Relaxed structures: AgNCO

In AgNCO, one Ag atom in 8 was replaced by Re or Ir. All runs used one cell of 32 atoms, in which the atoms and the lattice relaxed.

Re substituting for Ag in AgNCO (P21/m), 1 in 8, spin-polarized, relaxed in r2SCAN+rVV10:
32
Lattice="-0.0068 6.0347 5.7853 0.3306 -6.1038 5.8601 6.6651 -0.2045 6.0091" pbc="T T T"
C 1.165 -1.559 2.446
O 1.682 -1.554 3.516
N 2.761 1.422 4.663
Re 0.246 -3.069 5.841
Ag 0.078 3 5.804
Ag 3.38 -3.169 5.876
Ag 3.414 -0.12 5.916
Ag 0.54 -5.731 6.214
N 0.65 4.505 7.144
N 4.066 -1.662 7.169
N 0.817 -2.216 7.537
O 2.083 1.276 8.105
O 2.436 -4.784 8.234
C 4.384 -1.607 8.325
O 5.145 1.315 8.316
C 4.353 4.506 8.392
C 1.183 -1.82 8.599
C 2.467 1.29 9.225
C 2.774 -4.736 9.367
C 5.662 1.32 9.386
O 4.722 -1.559 9.458
O 4.738 4.52 9.512
O 1.559 -1.434 9.661
N 6.341 -4.126 10.155
N 2.833 1.301 10.37
N 6.171 1.291 10.473
Ag 6.618 -0.612 11.478
Ag 3.575 -0.154 11.739
Ag 3.778 -3.174 11.816
N 4.318 -1.609 13.108
O 5.592 1.126 13.816
C 5.967 1.512 14.878

Re substituting for Ag in AgNCO (P21/m), 1 in 8, spin-polarized, relaxed in rVV10:
32
Lattice="-0.2483 6.2146 5.8926 0.0983 -6.4112 6.0857 6.4181 -0.2838 5.9183" pbc="T T T"
C 0.951 -1.517 2.405
O 1.484 -1.493 3.476
N 2.812 1.423 4.658
Ag -0.047 -0.561 5.607
Ag 3.022 -3.381 5.936
Ag -0.162 3.058 5.941
Re 0.012 -3.255 6.037
Ag 3.172 -0.191 5.954
N 3.532 -1.805 7.25
N 0.163 4.712 7.21
N 0.371 -2.497 7.839
O 1.773 1.174 8.239
C 3.913 -1.792 8.399
O 4.859 1.111 8.432
C 3.935 4.647 8.432
O 2.152 -5.009 8.462
C 0.739 -2.048 8.893
C 2.16 1.185 9.368
O 4.29 -1.785 9.532
C 5.393 1.134 9.503
C 2.528 -5.001 9.594
O 4.321 4.658 9.561
O 1.104 -1.617 9.953
N 6.071 -4.296 10.155
N 2.551 1.198 10.516
N 5.932 1.12 10.59
Ag 3.097 -0.289 11.943
Ag 3.419 -3.413 12.057
Ag 6.488 -6.232 12.386
N 3.642 -1.777 13.37
O 5.089 1.039 13.933
C 5.454 1.47 14.993
